Magnetic moments of EuCo3Ni2P3 (Cmcm)

The starting structure is that of LaCo5P3 (Cmcm), with La replaced by Eu, and the Co on one of its sites replaced by Ni.

Method
VASP relaxed the atoms and the lattice in PBE+U, with PBE PAW potentials (P, Co, Ni_pv, Eu), a 520 eV cutoff, Gaussian smearing of 0.1 eV, U = 6 eV on Eu f and 8×8×2 k-points along the computed cell's own vectors. The spins are collinear and spin–orbit coupling is left out, so no moment has an orbital part. An atom's moment is the part within a sphere round it, so the atoms' moments needn't add up to the cell's. In a test, a search of spin orders like the one below ended with antiparallel spins for three in four known antiferromagnets, and with parallel ones for seven in eight ferromagnets.

Computing times, on virtual CPUs of a shared Intel Xeon server
Method | k-points | Work | Runs | Total CPU time
PBE+U (VASP) | 8×8×2 | 1 cell of 18 atoms, relaxed | 7 | 49 h
A total includes any relaxation, mostly from another method's geometry, and further runs for band edges, spin states, other properties or references, whose cells and meshes can differ.

The PBE+U formation energy is against the pure elements, each relaxed by the same method, and has no fitted corrections. In a test on known compounds, such values lay typically 0.05 eV per atom from measured enthalpies, and over 0.18 in one case of ten. It doesn't show whether the crystal is stable against other compounds.

Structure
The crystal is orthorhombic (Cmcm). Its 18-atom cell in fractional coordinates:
a, b, c = 6.093, 6.093, 11.516 Å; α, β, γ = 90°, 90°, 146.06°
P 0.6187 0.3813 0.25
P 0.3813 0.6187 0.75
P 0.1201 0.8799 0.5368
P 0.8799 0.1201 0.4632
P 0.8799 0.1201 0.0368
P 0.1201 0.8799 0.9632
Co 0.6976 0.3024 0.4332
Co 0.3024 0.6976 0.5668
Co 0.3024 0.6976 0.9332
Co 0.6976 0.3024 0.0668
Co 0.5 0.5 0.5
Co 0.5 0.5 0
Ni 0.0534 0.9466 0.1444
Ni 0.0534 0.9466 0.3556
Ni 0.9466 0.0534 0.6444
Ni 0.9466 0.0534 0.8556
Eu 0.3422 0.6578 0.25
Eu 0.6578 0.3422 0.75

Spin moments in μB, in the same order of atoms:
PBE+U: −0.01 0.01 0.01 −0.01 −0.01 0.01 −0.01 0.01 0.01 −0.01 0.00 0.00 −0.01 −0.01 0.01 0.01 6.68 −6.68

Results
Net spin moment of the 18-atom cell: PBE+U gives 0.00 μB
Formation energy: PBE+U gives −0.728 eV/atom
Volume: PBE+U gives 13.26 Å³ per atom

In PBE+U the state given has antiparallel spins that cancel, and no gap or one of under 0.1 eV. Its spins started with sizes of 7 μB on Eu. The crystal was first relaxed from a start with the spin of Eu opposed to those of the 3d metals, and two other patterns of signs were then tried at that geometry. The lower lay 1 meV per atom of Eu below the first state, so it was relaxed in its turn and is the one given. The first had parallel spins, with a net moment of 13.95 μB for this cell. So small a difference leaves the true order open. The relaxation kept the symmetry of the atoms and their starting spins. Any distortions of under 0.02 Å were then averaged out.